Relaxed structures: TaHf5CN5

One point defect at a time was put into TaHf5CN5: N vacancy (site 1 of 5); N vacancy (site 3 of 5); C interstitial. The perfect cell has 36 atoms. Its lattice was held, and the atoms relaxed.

A neutral N vacancy (site 1 of 5) in TaHf5CN5 (P3m1), 36-atom cell, relaxed in r2SCAN:
{"group": "P31m", "cell": {"a": 5.556, "c": 15.586}, "sites": [["C", "3c", 0, 0.6682, 0.6678], ["Hf", "1a", 0, 0, 0.2507], ["Hf", "1a", 0, 0, 0.7515], ["Hf", "2b", "1/3", "2/3", 0.2432], ["Hf", "2b", "1/3", "2/3", 0.7532], ["Hf", "3c", 0, 0.3349, 0.5846], ["Hf", "3c", 0, 0.6662, 0.4122], ["Hf", "3c", 0, 0.668, 0.9241], ["N", "1a", 0, 0, 0.4955], ["N", "2b", "1/3", "2/3", 0.0061], ["N", "2b", "1/3", "2/3", 0.4964], ["N", "3c", 0, 0.3329, 0.839], ["N", "3c", 0, 0.3381, 0.3287], ["N", "3c", 0, 0.6625, 0.1628], ["Ta", "3c", 0, 0.3084, 0.0809]]}

A neutral N vacancy (site 1 of 5) in TaHf5CN5 (P3m1), 36-atom cell, relaxed in PBEsol:
{"group": "P31m", "cell": {"a": 5.523, "c": 15.508}, "sites": [["C", "3c", 0, 0.6681, 0.6679], ["Hf", "1a", 0, 0, 0.2494], ["Hf", "1a", 0, 0, 0.7519], ["Hf", "2b", "1/3", "2/3", 0.2432], ["Hf", "2b", "1/3", "2/3", 0.7532], ["Hf", "3c", 0, 0.3346, 0.5842], ["Hf", "3c", 0, 0.6646, 0.9231], ["Hf", "3c", 0, 0.6656, 0.4128], ["N", "1a", 0, 0, 0.4956], ["N", "2b", "1/3", "2/3", 0.0056], ["N", "2b", "1/3", "2/3", 0.4967], ["N", "3c", 0, 0.3326, 0.8394], ["N", "3c", 0, 0.3367, 0.3286], ["N", "3c", 0, 0.6661, 0.1622], ["Ta", "3c", 0, 0.3198, 0.0824]]}

A neutral N vacancy (site 3 of 5) in TaHf5CN5 (P3m1), 36-atom cell, relaxed in r2SCAN:
{"group": "P31m", "cell": {"a": 5.556, "c": 15.586}, "sites": [["C", "3c", 0, 0.6661, 0.6677], ["Hf", "1a", 0, 0, 0.2481], ["Hf", "1a", 0, 0, 0.7479], ["Hf", "2b", "1/3", "2/3", 0.2462], ["Hf", "2b", "1/3", "2/3", 0.7508], ["Hf", "3c", 0, 0.3461, 0.5844], ["Hf", "3c", 0, 0.6599, 0.4129], ["Hf", "3c", 0, 0.6681, 0.9242], ["N", "1a", 0, 0, 0.0049], ["N", "2b", "1/3", "2/3", 0.0024], ["N", "2b", "1/3", "2/3", 0.4959], ["N", "3c", 0, 0.3325, 0.8407], ["N", "3c", 0, 0.3361, 0.3281], ["N", "3c", 0, 0.6706, 0.1642], ["Ta", "3c", 0, 0.3369, 0.0821]]}

A neutral N vacancy (site 3 of 5) in TaHf5CN5 (P3m1), 36-atom cell, relaxed in PBEsol:
{"group": "P31m", "cell": {"a": 5.523, "c": 15.508}, "sites": [["C", "3c", 0, 0.6663, 0.6673], ["Hf", "1a", 0, 0, 0.2482], ["Hf", "1a", 0, 0, 0.7486], ["Hf", "2b", "1/3", "2/3", 0.2462], ["Hf", "2b", "1/3", "2/3", 0.7515], ["Hf", "3c", 0, 0.3465, 0.5844], ["Hf", "3c", 0, 0.6572, 0.4123], ["Hf", "3c", 0, 0.668, 0.9236], ["N", "1a", 0, 0, 0.0052], ["N", "2b", "1/3", "2/3", 0.0033], ["N", "2b", "1/3", "2/3", 0.4964], ["N", "3c", 0, 0.3326, 0.8401], ["N", "3c", 0, 0.3347, 0.3289], ["N", "3c", 0, 0.6697, 0.1636], ["Ta", "3c", 0, 0.3356, 0.0824]]}

A neutral C interstitial in TaHf5CN5 (P3m1), 36-atom cell, relaxed in r2SCAN:
37
Lattice="-4.8114 -2.7779 0 0 5.5557 0 0 0 -15.5862" pbc="T T T"
N -0.043 0.224 -15.543
N -1.693 2.922 -15.496
N -3.355 0.149 -15.385
Hf -1.688 1.045 -14.265
Hf -0.096 3.853 -14.279
Hf -3.304 -1.723 -14.243
N -1.679 -0.829 -13.009
N -3.29 1.958 -13.017
N -0.085 1.951 -13.016
Hf -3.279 0.059 -11.634
Hf -0.071 0.056 -11.631
Hf -1.67 2.831 -11.634
C -3.272 -1.822 -10.364
C -1.663 0.957 -10.364
C -0.066 3.734 -10.364
Hf -1.658 -0.916 -9.098
Hf -3.268 1.856 -9.099
Hf -0.058 1.858 -9.089
N -3.245 -0.042 -7.734
N -1.653 2.734 -7.73
N -0.04 5.517 -7.729
Hf -1.632 0.848 -6.469
Hf -3.245 3.626 -6.48
Hf -0.024 3.629 -6.457
N -0.015 1.724 -5.191
N -3.29 1.752 -5.248
N -1.579 4.519 -5.221
Hf -1.769 2.62 -3.959
Hf -3.06 -0.119 -3.915
Hf -0.004 5.448 -3.787
N -0.02 3.276 -3.083
N -1.541 0.984 -2.528
N -3.131 3.689 -2.503
C -0.107 4.106 -1.953
Ta -4.674 -0.725 -1.312
Ta -1.857 -0.649 -1.16
Ta -3.027 1.868 -1.239

A neutral C interstitial in TaHf5CN5 (P3m1), 36-atom cell, relaxed in PBEsol:
37
Lattice="-4.7832 -2.7616 0 0 5.5231 0 0 0 -15.5084" pbc="T T T"
N -0.039 0.206 -15.487
N -1.652 2.909 -15.423
N -3.325 0.141 -15.331
Hf -3.275 -1.716 -14.174
Hf -1.667 1.036 -14.186
Hf -0.081 3.827 -14.21
N -1.662 -0.828 -12.937
N -3.259 1.941 -12.942
N -0.073 1.935 -12.942
Hf -3.254 0.057 -11.586
Hf -0.063 0.054 -11.583
Hf -1.652 2.813 -11.586
C -3.246 -1.813 -10.313
C -1.648 0.949 -10.314
C -0.059 3.711 -10.314
Hf -1.642 -0.913 -9.046
Hf -3.244 1.844 -9.047
Hf -0.052 1.846 -9.036
N -3.224 -0.038 -7.704
N -1.643 2.721 -7.699
N -0.04 5.485 -7.697
Hf -1.625 0.846 -6.442
Hf -3.226 3.611 -6.45
Hf -0.027 3.607 -6.427
N -3.27 1.742 -5.212
N -0.023 1.72 -5.154
N -1.571 4.498 -5.194
Hf -3.046 -0.12 -3.895
Hf -1.772 2.621 -3.929
Hf -0.016 5.419 -3.775
N -0.023 3.249 -3.067
N -1.567 0.97 -2.513
N -3.14 3.677 -2.477
C -0.1 4.085 -1.953
Ta -4.707 -0.733 -1.296
Ta -1.842 -0.659 -1.154
Ta -3.021 1.893 -1.206
